Relaxed structures: Ta2VO6

In Ta2VO6, a fraction x of the Ta atoms was replaced by Nb. Every composition used one cell of 9 atoms with 2 of these sites, and the atoms and the lattice relaxed.

Ta2VO6 (C2/m), spin-polarized, relaxed in PBEsol (Quantum ESPRESSO):
{"group": "C2/m", "cell": {"a": 9.835, "b": 3.713, "c": 6.697, "beta": 116.43}, "sites": [["O", "4i", 0.0135, 0, 0.7046], ["O", "4i", 0.1442, 0.5, 0.0902], ["O", "4i", 0.1952, 0.5, 0.5621], ["Ta", "4i", 0.1818, 0, 0.6431], ["V", "2a", 0, 0, 0]]}

Ta2VO6 (C2/m), spin-polarized, relaxed in r2SCAN (VASP):
{"group": "C2/m", "cell": {"a": 9.886, "b": 3.74, "c": 6.802, "beta": 116.3}, "sites": [["O", "4i", 0.0154, 0, 0.7021], ["O", "4i", 0.1487, 0.5, 0.0959], ["O", "4i", 0.1966, 0.5, 0.5647], ["Ta", "4i", 0.1817, 0, 0.6411], ["V", "2a", 0, 0, 0]]}

TaNbVO6 (Cm), spin-polarized, relaxed in PBEsol (Quantum ESPRESSO):
{"group": "Cm", "cell": {"a": 9.834, "b": 3.696, "c": 6.673, "beta": 116.14}, "sites": [["Nb", "2a", 0.1819, 0, 0.6478], ["O", "2a", 0.0125, 0, 0.7067], ["O", "2a", 0.1441, 0.5, 0.0892], ["O", "2a", 0.1946, 0.5, 0.5611], ["O", "2a", 0.3065, 0, 0.4379], ["O", "2a", 0.3577, 0, 0.9083], ["O", "2a", 0.4848, 0.5, 0.2927], ["Ta", "2a", 0.3178, 0.5, 0.357], ["V", "2a", 0.0003, 0, 0.9992]]}

TaNbVO6 (Cm), spin-polarized, relaxed in r2SCAN (VASP):
{"group": "Cm", "cell": {"a": 9.882, "b": 3.728, "c": 6.788, "beta": 116.11}, "sites": [["Nb", "2a", 0.1819, 0, 0.6449], ["O", "2a", 0.0157, 0, 0.7041], ["O", "2a", 0.1477, 0.5, 0.0947], ["O", "2a", 0.1965, 0.5, 0.5641], ["O", "2a", 0.3052, 0, 0.4354], ["O", "2a", 0.3518, 0, 0.903], ["O", "2a", 0.483, 0.5, 0.2954], ["Ta", "2a", 0.3176, 0.5, 0.3581], ["V", "2a", 0.0007, 0, 0.0004]]}

Nb2VO6 (C2/m), spin-polarized, relaxed in PBEsol (Quantum ESPRESSO):
{"group": "C2/m", "cell": {"a": 9.836, "b": 3.674, "c": 6.677, "beta": 115.94}, "sites": [["Nb", "4i", 0.1824, 0, 0.6476], ["O", "4i", 0.0153, 0, 0.7098], ["O", "4i", 0.1426, 0.5, 0.0915], ["O", "4i", 0.1926, 0.5, 0.5605], ["V", "2a", 0, 0, 0]]}

Nb2VO6 (C2/m), spin-polarized, relaxed in r2SCAN (VASP):
{"group": "C2/m", "cell": {"a": 9.877, "b": 3.712, "c": 6.789, "beta": 115.89}, "sites": [["Nb", "4i", 0.1827, 0, 0.6459], ["O", "4i", 0.0176, 0, 0.7066], ["O", "4i", 0.1475, 0.5, 0.0959], ["O", "4i", 0.1943, 0.5, 0.5635], ["V", "2a", 0, 0, 0]]}
